Computed properties of BeCd2ZnSe4 (Pm)

BeCd2ZnSe4 was built from MgCd2ZnSe4 (Pm; itself made from CdSe by substitution) by replacing Mg by Be.

VASP relaxed the cell in PBE, with PBE PAW potentials (Be, Zn, Se, Cd), a 450 eV cutoff, Gaussian smearing of 0.1 eV. That geometry also served for the hybrid HSE06@PBE (GPAW). A copy was also relaxed with the machine-learned potential MACE-MPA-0.

Computing times, on virtual CPUs of a shared server
Method | k-points | One run
PBE (VASP) | 5×9×5 | not given
HSE06@PBE (GPAW) | 3×5×3 | 4.3 min on 2 CPUs
MACE-MPA-0 | n/a | under 1 s on 1 CPU
One run is the wall time to compute the 8-atom cell from scratch, at fixed geometry with those k-points, plus any analysis of its bands, orbitals and charges, which differs between methods.

Property | Method and value
Band gap (eV) | PBE gives 0.92, HSE06@PBE gives 1.74
Formation energy (eV/atom) | PBE gives −0.606, MACE-MPA-0 gives −0.620
Volume per atom (Å³) | PBE gives 24.84, MACE-MPA-0 gives 25.02
Bulk modulus (GPa) | MACE-MPA-0 gives 52
Harmonic-mean electron mass (m_e) | PBE gives 0.107
Harmonic-mean hole mass (m_e) | PBE gives 0.27

In PBE the gap is direct; the valence edge is mainly Se p; the conduction edge is mainly Se s, Cd s and Zn s.

At 0 K, MACE-MPA-0 finds no imaginary vibration in a supercell of 32 atoms.

The crystal is monoclinic, Pm (No. 6), with a = 6.842 Å, b = 4.092 Å, c = 7.098 Å, β = 90.1°. Its sites are Be 1a (0.999, 0, 0.837); Zn 1b (0.000, 1/2, 0.333); Se 1a (0.105, 0, 0.146), 1b (0.640, 1/2, 0.337), 1b (0.099, 1/2, 0.686), 1a (0.673, 0, 0.829); Cd 1a (0.494, 0, 0.156), 1b (0.488, 1/2, 0.676). Be has 4 Se at 2.23 to 2.41 Å; Zn has 4 Se at 2.46 to 2.60 Å; Cd has 4 Se at 2.61 to 2.66 Å.